Relaxed structures: Mg3Ru2PtSn3

Films of Mg3Ru2PtSn3 with (10-10) faces were cut to different thicknesses. Each has the bulk's composition, and bare surfaces. Indices refer to the conventional cell of the ordered crystal (P-62m). The in-plane lattice was held at the bulk's, and all atoms relaxed.

Mg3Ru2PtSn3 (P-62m), relaxed in PBEsol:
{"group": "P-62m", "cell": {"a": 7.464, "c": 3.262}, "sites": [["Mg", "3f", 0, 0.7244, 0], ["Pt", "1b", 0, 0, 0.5], ["Ru", "2c", "1/3", "2/3", 0], ["Sn", "3g", 0, 0.3836, 0.5]]}

The (10-10) surface of Mg3Ru2PtSn3 (P-62m), 6.5 Å film, relaxed in r2SCAN:
9
Lattice="3.2983 0 0 0 7.4725 0 0 0 17.9589" pbc="T T F"
Sn 1.649 2.051 6.405
Ru 0 0.05 7.012
Mg 0 4.746 7.004
Mg 0 1.832 8.979
Pt 1.649 3.895 8.979
Sn 1.649 6.733 8.979
Ru 0 0.05 10.947
Mg 0 4.746 10.955
Sn 1.649 2.051 11.554

The (10-10) surface of Mg3Ru2PtSn3 (P-62m), 6.5 Å film, relaxed in PBEsol:
9
Lattice="3.2618 0 0 0 7.4643 0 0 0 17.9589" pbc="T T F"
Sn 1.631 2.048 6.41
Ru 0 0.041 7.011
Mg 0 4.75 6.98
Mg 0 1.827 8.979
Pt 1.631 3.902 8.979
Sn 1.631 6.719 8.979
Ru 0 0.041 10.948
Mg 0 4.75 10.978
Sn 1.631 2.048 11.549

The (10-10) surface of Mg3Ru2PtSn3 (P-62m), 12.9 Å film, relaxed in r2SCAN:
18
Lattice="3.2983 0 0 0 7.4725 0 0 0 24.4223" pbc="T T F"
Sn 1.649 1.999 6.433
Mg 0 4.891 6.712
Ru 0 0.048 7.156
Pt 1.649 3.907 8.518
Mg 0 1.87 9.045
Sn 1.649 6.678 9.064
Mg 0 4.61 10.531
Ru 0 7.447 11.23
Sn 1.649 2.177 11.599
Sn 1.649 5.913 12.823
Ru 0 3.711 13.192
Mg 0 0.873 13.891
Sn 1.649 2.942 15.359
Mg 0 5.607 15.378
Pt 1.649 0.17 15.905
Ru 0 3.784 17.266
Mg 0 1.155 17.71
Sn 1.649 5.735 17.989

The (10-10) surface of Mg3Ru2PtSn3 (P-62m), 12.9 Å film, relaxed in PBEsol:
18
Lattice="3.2618 0 0 0 7.4643 0 0 0 24.4223" pbc="T T F"
Sn 1.631 2.001 6.434
Mg 0 4.903 6.653
Ru 0 0.047 7.156
Pt 1.631 3.923 8.487
Mg 0 1.872 9.051
Sn 1.631 6.675 9.071
Mg 0 4.588 10.529
Ru 0 7.426 11.226
Sn 1.631 2.154 11.617
Sn 1.631 5.886 12.805
Ru 0 3.694 13.197
Mg 0 0.856 13.893
Sn 1.631 2.943 15.352
Mg 0 5.604 15.371
Pt 1.631 0.191 15.935
Ru 0 3.779 17.267
Mg 0 1.171 17.77
Sn 1.631 5.733 17.989

The (10-10) surface of Mg3Ru2PtSn3 (P-62m), 19.4 Å film, relaxed in r2SCAN:
27
Lattice="3.2983 0 0 0 7.4725 0 0 0 30.8857" pbc="T T F"
Sn 1.649 2.029 6.453
Mg 0 4.877 6.811
Ru 0 0.063 7.16
Pt 1.649 3.905 8.635
Mg 0 1.867 9.04
Sn 1.649 6.691 9.065
Mg 0 4.691 10.625
Ru 0 0.003 11.203
Sn 1.649 2.269 11.517
Sn 1.649 5.972 12.936
Ru 0 3.696 13.259
Mg 0 0.971 13.718
Sn 1.649 2.831 15.443
Mg 0 5.367 15.443
Pt 1.649 7.402 15.443
Mg 0 0.971 17.167
Ru 0 3.696 17.626
Sn 1.649 5.972 17.95
Sn 1.649 2.269 19.369
Ru 0 0.003 19.683
Mg 0 4.691 20.261
Mg 0 1.867 21.846
Sn 1.649 6.691 21.821
Pt 1.649 3.905 22.251
Ru 0 0.063 23.726
Mg 0 4.877 24.075
Sn 1.649 2.029 24.433

The (10-10) surface of Mg3Ru2PtSn3 (P-62m), 19.4 Å film, relaxed in PBEsol:
27
Lattice="3.2618 0 0 0 7.4643 0 0 0 30.8857" pbc="T T F"
Sn 1.631 2.041 6.453
Mg 0 4.9 6.753
Ru 0 0.072 7.158
Pt 1.631 3.925 8.602
Mg 0 1.873 9.048
Sn 1.631 6.693 9.068
Mg 0 4.674 10.623
Ru 0 7.453 11.204
Sn 1.631 2.249 11.532
Sn 1.631 5.952 12.931
Ru 0 3.684 13.263
Mg 0 0.964 13.712
Sn 1.631 2.821 15.443
Mg 0 5.34 15.443
Pt 1.631 7.38 15.443
Mg 0 0.964 17.174
Ru 0 3.684 17.622
Sn 1.631 5.952 17.954
Sn 1.631 2.249 19.353
Ru 0 7.453 19.682
Mg 0 4.674 20.262
Mg 0 1.873 21.838
Sn 1.631 6.693 21.817
Pt 1.631 3.925 22.284
Ru 0 0.072 23.728
Mg 0 4.9 24.133
Sn 1.631 2.041 24.432
